Orthorhombic CsMnCoF5 from first principles

The starting structure is that of CsPdNiF5 (Imma), with Pd replaced by Co, and Ni replaced by Mn.

VASP relaxed the atoms and the lattice in PBE+U, with PBE PAW potentials (F, Mn_pv, Co, Cs_sv), a 520 eV cutoff, Gaussian smearing of 0.05 eV, U = 3.9 eV on Mn d, U = 3.32 eV on Co d and 4×4×4 k-points along the computed cell's own vectors. r2SCAN was run once at that geometry, with no U, from the same starting spins. The spins are collinear and spin–orbit coupling is left out, so no moment has an orbital part. An atom's moment is the part within a sphere round it, so the atoms' moments needn't add up to the cell's. In a test, such moments on V to Ni lay typically 0.2 to 0.4 μB from measured ordered moments. In a test, a search of spin orders like the one below ended with antiparallel spins for three in four known antiferromagnets, and with parallel ones for seven in eight ferromagnets.

Computing times, on virtual CPUs of a shared Intel Xeon server
Method | k-points | Work | Runs | Total CPU time
PBE+U (VASP) | 4×4×4 | 1 cell of 16 atoms, relaxed | 6 | 11 h
r2SCAN (VASP) | 4×4×4 | 1 cell of 16 atoms, fixed geometry | 1 | 2.1 h
A total includes any relaxation, mostly from another method's geometry, and further runs for band edges, spin states, other properties or references, whose cells and meshes can differ.

The PBE+U formation energy is against the pure elements, each relaxed by the same method but with no U on Mn or Co. It includes the fitted corrections of Wang et al. (2021) that the Materials Project uses: −0.462 eV for each F, −1.668 eV for each Mn and −1.638 eV for each Co. In a test on known compounds, such values lay typically 0.05 eV per atom from measured enthalpies, and over 0.18 in one case of ten. It doesn't show whether the crystal is stable against other compounds.

Property | Method and value
Net spin moment of the 16-atom cell | PBE+U gives 4.00 μB, r2SCAN gives 4.00 μB
Formation energy | PBE+U gives −2.717 eV/atom
Volume | PBE+U gives 17.70 Å³ per atom

In PBE+U the state given has antiparallel spins that don't cancel, and a gap at the computed k-points. Its spins started with sizes of 5 μB on Mn and 4 μB on Co. The crystal was first relaxed from a start with parallel spins, and two other patterns of signs were then tried at that geometry. The lower lay 113 meV per atom of Co or Mn below the first state, so it was relaxed in its turn and is the one given. The first had parallel spins, with a net moment of 16.00 μB for this cell. An order that wasn't tried may lie lower. The relaxation kept the symmetry of the atoms and their starting spins. Any distortions of under 0.02 Å were then averaged out.

The crystal is orthorhombic, Imma (No. 74), with a = 6.689 Å, b = 7.811 Å, c = 10.840 Å. These and the sites are of the conventional cell, and the computed one has 16 atoms.

Element | Site | Position | Spin moment in PBE+U (μB) | Spin moment in r2SCAN (μB)
F | 16j | 0.2338, 0.0744, 0.1255 | −0.03 | −0.04
F | 4e | 0, 3/4, 0.0795 | 0.04 | 0.05
Mn | 4a | 0, 0, 0 | 4.66 | 4.59
Co | 4c | 1/4, 1/4, 1/4 | −2.73 | −2.68
Cs | 4e | 0, 1/4, 0.6170 | 0.00 | 0.00